Relaxed structures: CaAu6Zn6

One point defect at a time was put into CaAu6Zn6: Zn vacancy; Au-on-Zn antisite; N interstitial. The perfect cell has 39 atoms. Its lattice was held, and the atoms relaxed.

CaAu6Zn6 (P6/mmm), relaxed in PBEsol:
{"group": "P6/mmm", "cell": {"a": 5.228, "c": 8.944}, "sites": [["Au", "2c", "1/3", "2/3", 0], ["Au", "2d", "1/3", "2/3", 0.5], ["Au", "2e", 0, 0, 0.3422], ["Ca", "1a", 0, 0, 0], ["Zn", "6i", 0, 0.5, 0.248]]}

A neutral Zn vacancy in CaAu6Zn6 (P6/mmm), 39-atom cell, relaxed in PBEsol:
{"group": "Cmm2", "cell": {"a": 9.055, "b": 15.684, "c": 8.944}, "sites": [["Au", "2a", 0, 0, 0.3369], ["Au", "2a", 0, 0, 0.6543], ["Au", "4d", 0.1571, 0.5, 0.5042], ["Au", "4d", 0.1673, 0.5, 0.0006], ["Au", "4e", 0, 0.3307, 0.6539], ["Au", "4e", 0, 0.3324, 0.3405], ["Au", "8f", 0.1671, 0.1666, 0.9987], ["Au", "8f", 0.1683, 0.1633, 0.5027], ["Ca", "2a", 0, 0, 0.9951], ["Ca", "4e", 0, 0.3331, 0.9978], ["Zn", "2b", 0, 0.5, 0.2452], ["Zn", "4c", 0.25, 0.25, 0.25], ["Zn", "4c", 0.25, 0.25, 0.7513], ["Zn", "4e", 0, 0.1628, 0.7523], ["Zn", "4e", 0, 0.1664, 0.2486], ["Zn", "8f", 0.2332, 0.4187, 0.7533], ["Zn", "8f", 0.2486, 0.4164, 0.2496]]}

A neutral Zn vacancy in CaAu6Zn6 (P6/mmm), 39-atom cell, relaxed in r2SCAN:
{"group": "Cmm2", "cell": {"a": 9.165, "b": 15.875, "c": 8.954}, "sites": [["Au", "2a", 0, 0, 0.3326], ["Au", "2a", 0, 0, 0.6574], ["Au", "4d", 0.1561, 0.5, 0.5043], ["Au", "4d", 0.1686, 0.5, 0.0008], ["Au", "4e", 0, 0.3312, 0.6575], ["Au", "4e", 0, 0.3321, 0.3373], ["Au", "8f", 0.1669, 0.1668, 0.9986], ["Au", "8f", 0.1684, 0.163, 0.5028], ["Ca", "2a", 0, 0, 0.9947], ["Ca", "4e", 0, 0.3334, 0.9976], ["Zn", "2b", 0, 0.5, 0.2448], ["Zn", "4c", 0.25, 0.25, 0.2511], ["Zn", "4c", 0.25, 0.25, 0.7502], ["Zn", "4e", 0, 0.1631, 0.7513], ["Zn", "4e", 0, 0.1663, 0.2496], ["Zn", "8f", 0.2339, 0.4188, 0.7525], ["Zn", "8f", 0.2485, 0.4163, 0.2507]]}

A neutral Au-on-Zn antisite in CaAu6Zn6 (P6/mmm), 39-atom cell, relaxed in PBEsol:
{"group": "Cmm2", "cell": {"a": 9.055, "b": 15.684, "c": 8.944}, "sites": [["Au", "2a", 0, 0, 0.3421], ["Au", "2a", 0, 0, 0.6604], ["Au", "2b", 0, 0.5, 0.7333], ["Au", "4d", 0.168, 0.5, 0.005], ["Au", "4d", 0.2011, 0.5, 0.4947], ["Au", "4e", 0, 0.3229, 0.6536], ["Au", "4e", 0, 0.333, 0.3397], ["Au", "8f", 0.1657, 0.1704, 0.5009], ["Au", "8f", 0.1664, 0.1669, 0.0008], ["Ca", "2a", 0, 0, 0.0015], ["Ca", "4e", 0, 0.3351, 0.9968], ["Zn", "2b", 0, 0.5, 0.2651], ["Zn", "4c", 0.25, 0.25, 0.2464], ["Zn", "4c", 0.25, 0.25, 0.7568], ["Zn", "4e", 0, 0.1624, 0.7557], ["Zn", "4e", 0, 0.166, 0.2478], ["Zn", "8f", 0.2474, 0.4153, 0.7534], ["Zn", "8f", 0.2489, 0.4152, 0.246]]}

A neutral Au-on-Zn antisite in CaAu6Zn6 (P6/mmm), 39-atom cell, relaxed in r2SCAN:
{"group": "Cmm2", "cell": {"a": 9.165, "b": 15.875, "c": 8.954}, "sites": [["Au", "2a", 0, 0, 0.3384], ["Au", "2a", 0, 0, 0.6639], ["Au", "2b", 0, 0.5, 0.7318], ["Au", "4d", 0.1692, 0.5, 0.0055], ["Au", "4d", 0.2036, 0.5, 0.4944], ["Au", "4e", 0, 0.3223, 0.6572], ["Au", "4e", 0, 0.3328, 0.3365], ["Au", "8f", 0.1652, 0.1707, 0.5007], ["Au", "8f", 0.1663, 0.1669, 0.0006], ["Ca", "2a", 0, 0, 0.0014], ["Ca", "4e", 0, 0.3353, 0.997], ["Zn", "2b", 0, 0.5, 0.269], ["Zn", "4c", 0.25, 0.25, 0.2465], ["Zn", "4c", 0.25, 0.25, 0.7563], ["Zn", "4e", 0, 0.1619, 0.7552], ["Zn", "4e", 0, 0.1657, 0.2478], ["Zn", "8f", 0.2465, 0.4152, 0.7526], ["Zn", "8f", 0.2482, 0.4149, 0.2467]]}

A neutral N interstitial in CaAu6Zn6 (P6/mmm), 39-atom cell, relaxed in PBEsol:
40
Lattice="0 0 8.9439 0 9.0549 0 -7.8418 -4.5275 0" pbc="T T T"
Au -5.236 -3.001 0.006
Au -7.823 -1.507 0.006
Au -2.619 -1.507 0.024
Ca -5.231 -0.006 0.024
Au -7.838 1.505 0.024
Ca -2.607 4.539 0.025
Ca -0.012 9.034 0.004
N -4.769 0.794 2.095
Zn -6.7 -2.549 2.173
Zn -2.85 -0.006 2.219
Zn -6.422 2.056 2.219
Zn -1.321 2.13 2.222
Zn -5.336 4.448 2.222
Zn -0.123 4.455 2.205
Zn -3.923 6.649 2.205
Zn -1.327 6.757 2.195
Zn -3.803 2.468 2.306
Au -2.596 4.558 3.14
Au -0.097 8.888 3.09
Au -5.582 -0.614 3.377
Au -2.599 -1.48 4.458
Au -7.824 1.537 4.458
Au -2.53 1.475 4.532
Au -0.121 3.032 4.493
Au -5.299 3.074 4.532
Au -5.156 5.939 4.493
Au -7.81 -4.472 5.92
Au -2.573 4.598 5.945
Au -5.157 0.123 5.975
Zn -6.5 -2.204 6.693
Zn -3.914 -2.209 6.732
Zn -7.798 0.033 6.732
Zn -3.879 2.336 6.719
Zn -1.284 6.831 6.748
Zn -2.586 0.014 6.76
Zn -6.536 2.295 6.76
Zn -1.283 2.312 6.757
Zn -5.198 4.572 6.757
Au -2.581 1.537 8.928
Au -5.22 3.061 8.928
